Relaxed structures: K5H4F

Films of K5H4F with (100) faces were cut to different thicknesses. Each has the bulk's composition, and bare surfaces. Indices refer to the conventional cell of the ordered crystal (Immm). On the cubic axes of the simpler crystal in which H and F aren't told apart, (100) is of the type {110}. The in-plane lattice was held at the bulk's, and all atoms relaxed.

K5H4F (Immm), relaxed in r2SCAN+rVV10:
{"group": "Immm", "cell": {"a": 3.909, "b": 5.522, "c": 19.586}, "sites": [["F", "2d", 0, 0.5, 0], ["H", "4j", 0, 0.5, 0.1975], ["H", "4j", 0, 0.5, 0.4018], ["K", "2a", 0, 0, 0], ["K", "4i", 0, 0, 0.2005], ["K", "4i", 0, 0, 0.4063]]}

The (100) surface of K5H4F (Immm), 3.9 Å film, relaxed in HSE06:
20
Lattice="5.5923 0 0 0 19.8243 0 0 0 14.9529" pbc="T T F"
K 2.796 1.972 6.636
K 2.796 5.916 6.598
H 0 5.954 6.645
H 0 13.871 6.645
K 2.796 13.909 6.598
K 2.796 17.853 6.636
H 0 2.015 6.702
K 2.796 9.912 6.679
H 0 17.809 6.702
F 0 9.912 6.85
F 2.796 0 8.103
K 0 0 8.274
H 2.796 3.958 8.308
K 0 7.94 8.317
H 2.796 7.897 8.251
K 0 11.884 8.317
H 2.796 11.927 8.251
H 2.796 15.866 8.308
K 0 3.996 8.355
K 0 15.828 8.355

The (100) surface of K5H4F (Immm), 3.9 Å film, relaxed in PBEsol:
20
Lattice="5.5218 0 0 0 19.5821 0 0 0 14.9529" pbc="T T F"
K 2.761 1.947 6.643
K 2.761 5.835 6.58
H 0 5.876 6.65
H 0 13.706 6.65
K 2.761 13.747 6.58
K 2.761 17.636 6.643
H 0 1.994 6.726
K 2.761 9.791 6.662
H 0 17.588 6.726
F 0 9.791 6.846
F 2.761 0 8.107
H 2.761 7.797 8.227
H 2.761 11.785 8.227
K 0 0 8.291
H 2.761 3.915 8.303
K 0 7.845 8.31
K 0 11.738 8.31
H 2.761 15.667 8.303
K 0 3.956 8.373
K 0 15.626 8.373

The (100) surface of K5H4F (Immm), 3.9 Å film, relaxed in r2SCAN:
20
Lattice="5.5623 0 0 0 19.7279 0 0 0 14.9529" pbc="T T F"
K 2.781 1.955 6.621
H 0 5.929 6.627
K 2.781 5.877 6.573
H 0 13.798 6.627
K 2.781 13.85 6.573
K 2.781 17.773 6.621
H 0 2.008 6.699
K 2.781 9.864 6.651
H 0 17.719 6.699
F 0 9.864 6.846
F 2.781 0 8.107
K 0 0 8.302
H 2.781 3.934 8.326
K 0 7.909 8.332
H 2.781 7.855 8.253
K 0 11.819 8.332
H 2.781 11.872 8.253
H 2.781 15.793 8.326
K 0 3.987 8.38
K 0 15.741 8.38

The (100) surface of K5H4F (Immm), 3.9 Å film, relaxed in r2SCAN+rVV10:
20
Lattice="5.5222 0 0 0 19.5882 0 0 0 14.9529" pbc="T T F"
K 2.761 1.944 6.584
K 2.761 5.842 6.577
H 0 5.901 6.633
H 0 13.687 6.633
K 2.761 13.746 6.577
K 2.761 17.644 6.584
H 0 2.001 6.663
K 2.761 9.794 6.678
H 0 17.587 6.663
F 0 9.794 6.876
F 2.761 0 8.077
K 0 0 8.275
H 2.761 3.893 8.32
H 2.761 7.793 8.29
H 2.761 11.795 8.29
H 2.761 15.695 8.32
K 0 3.952 8.376
K 0 7.85 8.369
K 0 11.738 8.369
K 0 15.636 8.376

The (100) surface of K5H4F (Immm), 5.9 Å film, relaxed in HSE06:
30
Lattice="5.5923 0 0 0 19.8243 0 0 0 16.9058" pbc="T T F"
K 2.796 5.939 6.54
H 0 5.97 6.534
H 0 13.854 6.534
K 2.796 13.885 6.54
K 2.796 1.916 6.6
H 0 1.967 6.579
K 2.796 9.912 6.574
H 0 17.858 6.579
K 2.796 17.908 6.6
F 0 9.912 6.697
K 0 0 8.453
F 2.796 0 8.453
H 2.796 3.942 8.453
K 0 3.994 8.453
H 2.796 7.934 8.453
K 0 8.027 8.453
K 0 11.798 8.453
H 2.796 11.89 8.453
K 0 15.83 8.453
H 2.796 15.883 8.453
F 0 9.912 10.208
K 2.796 1.916 10.305
H 0 1.967 10.326
K 2.796 9.912 10.332
H 0 17.858 10.326
K 2.796 17.908 10.305
K 2.796 5.939 10.365
H 0 5.97 10.372
H 0 13.854 10.372
K 2.796 13.885 10.365

The (100) surface of K5H4F (Immm), 5.9 Å film, relaxed in PBEsol:
30
Lattice="5.5218 0 0 0 19.5821 0 0 0 16.9058" pbc="T T F"
H 0 1.946 6.604
K 2.761 1.893 6.618
H 0 5.896 6.56
K 2.761 5.864 6.555
K 2.761 9.791 6.591
H 0 13.686 6.56
K 2.761 13.718 6.555
H 0 17.636 6.604
K 2.761 17.69 6.618
F 0 9.791 6.716
K 0 0 8.453
F 2.761 0 8.453
K 0 3.948 8.453
H 2.761 3.892 8.453
H 2.761 7.836 8.453
K 0 7.93 8.453
K 0 11.652 8.453
H 2.761 11.746 8.453
K 0 15.635 8.453
H 2.761 15.69 8.453
F 0 9.791 10.19
H 0 1.946 10.301
K 2.761 1.893 10.288
H 0 5.896 10.346
K 2.761 9.791 10.315
H 0 13.686 10.346
H 0 17.636 10.301
K 2.761 17.69 10.288
K 2.761 5.864 10.351
K 2.761 13.718 10.351

The (100) surface of K5H4F (Immm), 5.9 Å film, relaxed in r2SCAN:
30
Lattice="5.5623 0 0 0 19.7279 0 0 0 16.9058" pbc="T T F"
H 0 5.946 6.527
K 2.781 5.909 6.531
H 0 13.782 6.527
K 2.781 13.819 6.531
K 2.781 1.897 6.603
H 0 1.957 6.582
K 2.781 9.864 6.571
H 0 17.771 6.582
K 2.781 17.831 6.603
F 0 9.864 6.709
K 0 0 8.453
F 2.781 0 8.453
H 2.781 3.92 8.453
K 0 3.981 8.453
H 2.781 7.89 8.453
K 0 7.992 8.453
K 0 11.736 8.453
H 2.781 11.838 8.453
K 0 15.746 8.453
H 2.781 15.808 8.453
F 0 9.864 10.197
K 2.781 1.897 10.303
H 0 1.957 10.323
K 2.781 9.864 10.335
H 0 17.771 10.323
K 2.781 17.831 10.303
H 0 5.946 10.379
K 2.781 5.909 10.374
H 0 13.782 10.379
K 2.781 13.819 10.374

The (100) surface of K5H4F (Immm), 5.9 Å film, relaxed in r2SCAN+rVV10:
30
Lattice="5.5222 0 0 0 19.5882 0 0 0 16.9058" pbc="T T F"
H 0 5.907 6.525
K 2.761 5.867 6.53
H 0 13.681 6.525
K 2.761 13.721 6.53
H 0 1.944 6.582
K 2.761 1.882 6.602
K 2.761 9.794 6.572
H 0 17.644 6.582
K 2.761 17.706 6.602
F 0 9.794 6.71
K 0 0 8.453
F 2.761 0 8.453
H 2.761 3.891 8.453
K 0 3.956 8.453
H 2.761 7.831 8.453
K 0 7.933 8.453
K 0 11.655 8.453
H 2.761 11.757 8.453
K 0 15.632 8.453
H 2.761 15.697 8.453
F 0 9.794 10.196
H 0 1.944 10.324
K 2.761 1.882 10.303
K 2.761 9.794 10.334
H 0 17.644 10.324
K 2.761 17.706 10.303
H 0 5.907 10.381
K 2.761 5.867 10.376
H 0 13.681 10.381
K 2.761 13.721 10.376

The (100) surface of K5H4F (Immm), 7.8 Å film, relaxed in HSE06:
40
Lattice="5.5923 0 0 0 19.8243 0 0 0 18.8587" pbc="T T F"
K 2.796 5.94 6.522
K 2.796 13.884 6.522
K 2.796 1.911 6.611
H 0 1.965 6.611
H 0 5.996 6.558
K 2.796 9.912 6.561
H 0 13.829 6.558
H 0 17.859 6.611
K 2.796 17.914 6.611
F 0 9.912 6.746
H 2.796 3.961 8.334
H 2.796 7.938 8.341
H 2.796 11.886 8.341
H 2.796 15.864 8.334
K 0 0 8.415
F 2.796 0 8.353
K 0 3.993 8.382
K 0 8.009 8.4
K 0 11.816 8.4
K 0 15.832 8.382
K 2.796 9.912 10.444
K 2.796 1.904 10.459
H 0 1.974 10.517
K 2.796 5.92 10.477
H 0 5.952 10.525
F 0 9.912 10.505
H 0 13.873 10.525
K 2.796 13.905 10.477
H 0 17.85 10.517
K 2.796 17.921 10.459
F 2.796 0 12.112
H 2.796 7.947 12.248
K 0 8.002 12.248
K 0 11.823 12.248
H 2.796 11.877 12.248
K 0 0 12.298
H 2.796 3.916 12.301
K 0 3.972 12.336
K 0 15.853 12.336
H 2.796 15.908 12.301

The (100) surface of K5H4F (Immm), 7.8 Å film, relaxed in PBEsol:
40
Lattice="5.5218 0 0 0 19.5821 0 0 0 18.8587" pbc="T T F"
K 2.761 5.864 6.545
K 2.761 13.718 6.545
H 0 1.946 6.647
K 2.761 1.887 6.632
H 0 5.923 6.601
K 2.761 9.791 6.59
H 0 13.66 6.601
H 0 17.636 6.647
K 2.761 17.695 6.632
F 0 9.791 6.782
H 2.761 3.91 8.348
H 2.761 15.672 8.348
K 0 0 8.433
F 2.761 0 8.362
K 0 3.945 8.412
H 2.761 7.839 8.357
K 0 7.913 8.426
K 0 11.669 8.426
H 2.761 11.743 8.357
K 0 15.638 8.412
K 2.761 1.878 10.433
K 2.761 5.847 10.447
K 2.761 9.791 10.425
K 2.761 13.736 10.447
K 2.761 17.704 10.433
H 0 1.952 10.502
H 0 5.881 10.511
F 0 9.791 10.497
H 0 13.701 10.511
H 0 17.63 10.502
F 2.761 0 12.076
H 2.761 7.845 12.212
K 0 7.904 12.226
K 0 11.678 12.226
H 2.761 11.737 12.212
K 0 0 12.268
K 0 3.927 12.314
H 2.761 3.869 12.258
K 0 15.655 12.314
H 2.761 15.714 12.258

The (100) surface of K5H4F (Immm), 7.8 Å film, relaxed in r2SCAN:
40
Lattice="5.5623 0 0 0 19.7279 0 0 0 18.8587" pbc="T T F"
K 2.781 5.912 6.514
K 2.781 13.816 6.514
K 2.781 1.888 6.612
H 0 1.953 6.616
H 0 5.979 6.558
K 2.781 9.864 6.558
H 0 13.749 6.558
H 0 17.775 6.616
K 2.781 17.84 6.612
F 0 9.864 6.767
H 2.781 3.938 8.341
H 2.781 15.79 8.341
K 0 0 8.439
F 2.781 0 8.372
K 0 3.978 8.4
H 2.781 7.897 8.357
K 0 7.98 8.43
K 0 11.748 8.43
H 2.781 11.831 8.357
K 0 15.75 8.4
K 2.781 1.884 10.429
K 2.781 9.864 10.419
K 2.781 17.844 10.429
H 0 1.967 10.502
H 0 5.926 10.518
K 2.781 5.886 10.459
F 0 9.864 10.487
H 0 13.802 10.518
K 2.781 13.842 10.459
H 0 17.761 10.502
F 2.781 0 12.092
H 2.781 7.911 12.243
K 0 7.976 12.247
K 0 11.752 12.247
H 2.781 11.817 12.243
K 0 0 12.301
H 2.781 3.885 12.301
K 0 3.952 12.345
K 0 15.776 12.345
H 2.781 15.843 12.301

The (100) surface of K5H4F (Immm), 7.8 Å film, relaxed in r2SCAN+rVV10:
40
Lattice="5.5222 0 0 0 19.5882 0 0 0 18.8587" pbc="T T F"
K 2.761 5.869 6.516
K 2.761 13.719 6.516
H 0 1.939 6.62
K 2.761 1.873 6.614
H 0 5.939 6.562
K 2.761 9.794 6.562
H 0 13.649 6.562
H 0 17.65 6.62
K 2.761 17.715 6.614
F 0 9.794 6.774
F 2.761 0 8.383
H 2.761 3.908 8.35
K 0 3.95 8.412
H 2.761 7.838 8.367
K 0 7.923 8.443
K 0 11.665 8.443
H 2.761 11.75 8.367
K 0 15.638 8.412
H 2.761 15.68 8.35
K 0 0 8.453
K 2.761 1.871 10.416
K 2.761 5.844 10.447
K 2.761 9.794 10.406
K 2.761 13.745 10.447
K 2.761 17.717 10.416
H 0 1.956 10.492
H 0 5.886 10.508
F 0 9.794 10.476
H 0 13.702 10.508
H 0 17.632 10.492
F 2.761 0 12.085
K 0 7.921 12.244
H 2.761 7.856 12.239
K 0 11.667 12.244
H 2.761 11.733 12.239
K 0 0 12.297
K 0 3.925 12.343
H 2.761 3.855 12.297
K 0 15.663 12.343
H 2.761 15.733 12.297
